Relaxed structures: Sc5Se4S

One point defect at a time was put into Sc5Se4S: Sc vacancy (site 3 of 3); Se vacancy (site 2 of 2). The perfect cell has 30 atoms. Its lattice was held, and the atoms relaxed.

A neutral Sc vacancy (site 3 of 3) in Sc5Se4S (Immm), 30-atom cell, relaxed in r2SCAN:
29
Lattice="3.8187 5.412 0 -7.6374 5.412 0 -1.9093 -2.706 9.5908" pbc="T T T"
S 0.052 2.701 0.029
S -0.052 8.123 0.029
Sc -1.909 2.706 1.72
Sc -5.645 8.144 1.781
Sc -1.992 8.092 1.781
Se -5.728 5.412 1.899
Se -1.893 5.401 1.918
Se 1.893 5.423 1.918
Sc -0.004 -0.001 3.847
Se -3.807 2.706 3.765
Se -0.012 2.706 3.765
Sc -3.814 5.413 3.847
Se -3.819 8.118 3.826
Sc 0 5.412 3.89
Sc -5.693 2.69 5.734
Sc 1.874 2.722 5.734
Se -1.901 0.006 5.803
Sc -1.909 2.706 5.783
Se -5.728 5.412 5.804
Se -1.918 5.406 5.803
Se -3.821 2.646 7.668
Se -7.637 2.706 7.659
Se 0.003 2.766 7.668
Sc 0.002 0.03 7.832
Sc -3.821 5.382 7.832
Sc -1.909 2.706 9.55
Sc -5.698 2.755 9.573
S -5.728 5.412 9.568
Sc -5.758 8.069 9.573

A neutral Sc vacancy (site 3 of 3) in Sc5Se4S (Immm), 30-atom cell, relaxed in PBEsol:
29
Lattice="3.7685 5.3468 0 -7.5371 5.3468 0 -1.8843 -2.6734 9.4864" pbc="T T T"
S 0.035 2.666 0.006
S -0.035 8.027 0.006
Sc -1.884 2.673 1.699
Sc -5.585 8.041 1.754
Sc -1.952 8 1.754
Se -5.653 5.347 1.891
Se -1.869 5.337 1.902
Se 1.869 5.356 1.902
Se -3.757 2.675 3.713
Se -0.012 2.672 3.713
Sc -0.013 -0.003 3.822
Sc -3.756 5.35 3.822
Se -3.769 8.02 3.774
Sc 0 5.347 3.851
Sc -5.62 2.661 5.666
Sc -1.884 2.673 5.705
Sc 1.852 2.686 5.666
Se -5.653 5.347 5.748
Se -1.898 0.005 5.77
Se -1.87 5.342 5.77
Se -3.771 2.577 7.582
Se -7.537 2.673 7.57
Se 0.002 2.77 7.582
Sc 0.006 0.046 7.742
Sc -3.775 5.301 7.742
Sc -5.63 2.72 9.471
Sc -1.884 2.673 9.452
S -5.653 5.347 9.465
Sc -5.675 7.974 9.471

A neutral Se vacancy (site 2 of 2) in Sc5Se4S (Immm), 30-atom cell, relaxed in r2SCAN:
29
Lattice="3.8187 5.412 0 -7.6374 5.412 0 -1.9093 -2.706 9.5908" pbc="T T T"
Sc -1.857 2.704 1.747
Sc 1.857 2.708 1.747
Sc -1.909 8.118 1.757
Se -5.743 5.416 1.946
Se -1.895 5.408 1.946
Se 1.909 5.412 1.934
Se -3.809 2.699 3.773
Se 0 2.706 3.801
Se -3.828 8.124 3.773
Sc -0.055 0.014 3.909
Sc -3.819 5.412 3.929
Sc 0.055 5.398 3.909
Sc -5.728 2.706 5.734
Sc -1.922 2.67 5.736
Sc 1.922 2.742 5.736
Se -5.76 5.431 5.808
Se -1.878 5.393 5.808
Se 0 2.706 7.635
Se -7.647 2.723 7.665
Se -3.809 2.689 7.665
Sc -3.833 -0.018 7.824
Sc -7.623 5.43 7.824
Sc -3.819 5.412 7.766
S -1.909 0 9.549
Sc -1.941 -2.676 9.575
Sc -5.728 2.706 9.571
Sc -1.878 2.676 9.575
S -5.734 5.421 9.581
S -1.903 5.403 9.581

A neutral Se vacancy (site 2 of 2) in Sc5Se4S (Immm), 30-atom cell, relaxed in PBEsol:
29
Lattice="3.7685 5.3468 0 -7.5371 5.3468 0 -1.8843 -2.6734 9.4864" pbc="T T T"
Sc -1.83 2.671 1.728
Sc 1.83 2.676 1.728
Sc -1.884 8.02 1.742
Se -1.883 5.342 1.921
Se 1.884 5.347 1.931
Se -5.654 5.352 1.921
Se -3.751 2.664 3.726
Se -3.786 8.03 3.726
Sc -0.003 0.018 3.832
Se 0 2.673 3.757
Sc 0.003 5.329 3.832
Sc -3.769 5.347 3.896
Sc -5.653 2.673 5.659
Sc -1.892 2.683 5.673
Sc -5.645 8.01 5.673
Se -1.849 5.341 5.755
Se -5.688 5.353 5.755
Se -7.549 2.695 7.579
Se -3.757 2.651 7.579
Se 0 2.673 7.55
Sc -3.769 5.347 7.68
Sc -3.8 -0.023 7.755
Sc -7.506 5.37 7.755
S -1.884 0 9.44
Sc -1.849 2.65 9.477
Sc -5.653 2.673 9.472
Sc 1.849 2.697 9.477
S -1.883 5.336 9.483
S -5.654 5.358 9.483
